Relaxed structures: WSnS2Se2

In WSnS2Se2, one W atom in 4 was replaced by V or Mo. All runs used one cell of 24 atoms, in which the atoms and the lattice relaxed.

WSnS2Se2 (P3m1), relaxed in PBE+D3(BJ) (VASP):
{"group": "P3m1", "cell": {"a": 3.42, "c": 12.352}, "sites": [["S", "1b", "1/3", "2/3", 0.3886], ["S", "1c", "2/3", "1/3", 0.873], ["Se", "1b", "1/3", "2/3", 0.1076], ["Se", "1c", "2/3", "1/3", 0.6202], ["Sn", "1c", "2/3", "1/3", 0.2565], ["W", "1b", "1/3", "2/3", 0.7541]]}

WSnS2Se2 (P3m1), relaxed in r2SCAN+rVV10 (VASP):
{"group": "P3m1", "cell": {"a": 3.449, "c": 12.6}, "sites": [["S", "1a", 0, 0, 0.382], ["S", "1b", "1/3", "2/3", 0.8706], ["Se", "1a", 0, 0, 0.1138], ["Se", "1b", "1/3", "2/3", 0.6249], ["Sn", "1b", "1/3", "2/3", 0.254], ["W", "1a", 0, 0, 0.7546]]}

V substituting for W in WSnS2Se2 (P3m1), 1 in 4, relaxed in PBE+D3(BJ) (VASP):
{"group": "P3m1", "cell": {"a": 6.868, "c": 12.084}, "sites": [["S", "1a", 0, 0, 0.6109], ["S", "1c", "2/3", "1/3", 0.1233], ["S", "3d", 0.1645, 0.3291, 0.1258], ["S", "3d", 0.5005, 0.001, 0.6117], ["Se", "1a", 0, 0, 0.8967], ["Se", "1c", "2/3", "1/3", 0.3783], ["Se", "3d", 0.002, 0.501, 0.8976], ["Se", "3d", 0.1646, 0.3293, 0.3773], ["Sn", "1c", "2/3", "1/3", 0.7473], ["Sn", "3d", 0.1666, 0.3332, 0.7453], ["V", "1a", 0, 0, 0.2432], ["W", "3d", 0.0009, 0.5004, 0.2424]]}

V substituting for W in WSnS2Se2 (P3m1), 1 in 4, relaxed in r2SCAN+rVV10 (VASP):
{"group": "P3m1", "cell": {"a": 6.916, "c": 12.414}, "sites": [["S", "1a", 0, 0, 0.6174], ["S", "1c", "2/3", "1/3", 0.1274], ["S", "3d", 0.165, 0.33, 0.1296], ["S", "3d", 0.5002, 0.0005, 0.6178], ["Se", "1a", 0, 0, 0.8897], ["Se", "1c", "2/3", "1/3", 0.3738], ["Se", "3d", 0.001, 0.5005, 0.8902], ["Se", "3d", 0.1649, 0.3299, 0.3729], ["Sn", "1c", "2/3", "1/3", 0.7479], ["Sn", "3d", 0.1666, 0.3332, 0.7468], ["V", "1a", 0, 0, 0.2434], ["W", "3d", 0.0011, 0.5006, 0.2428]]}

Mo substituting for W in WSnS2Se2 (P3m1), 1 in 4, relaxed in PBE+D3(BJ) (VASP):
{"group": "P3m1", "cell": {"a": 6.849, "c": 12.306}, "sites": [["Mo", "1a", 0, 0, 0.2463], ["S", "1a", 0, 0, 0.6114], ["S", "1c", "2/3", "1/3", 0.1269], ["S", "3d", 0.0003, 0.5002, 0.6112], ["S", "3d", 0.1674, 0.3349, 0.1267], ["Se", "1a", 0, 0, 0.893], ["Se", "1c", "2/3", "1/3", 0.3795], ["Se", "3d", 0.1669, 0.3338, 0.38], ["Se", "3d", 0.5002, 0.0004, 0.8925], ["Sn", "1c", "2/3", "1/3", 0.7432], ["Sn", "3d", 0.1666, 0.3333, 0.7438], ["W", "3d", 0.0017, 0.5009, 0.2457]]}

Mo substituting for W in WSnS2Se2 (P3m1), 1 in 4, relaxed in r2SCAN+rVV10 (VASP):
{"group": "P3m1", "cell": {"a": 6.904, "c": 12.578}, "sites": [["Mo", "1a", 0, 0, 0.2458], ["S", "1a", 0, 0, 0.618], ["S", "1c", "2/3", "1/3", 0.1294], ["S", "3d", 0.0001, 0.5, 0.6179], ["S", "3d", 0.1678, 0.3356, 0.1292], ["Se", "1a", 0, 0, 0.8865], ["Se", "1c", "2/3", "1/3", 0.3746], ["Se", "3d", 0.1673, 0.3345, 0.3752], ["Se", "3d", 0.5001, 0.0001, 0.8864], ["Sn", "1c", "2/3", "1/3", 0.7459], ["Sn", "3d", 0.1667, 0.3333, 0.7461], ["W", "3d", 0.0021, 0.501, 0.2451]]}
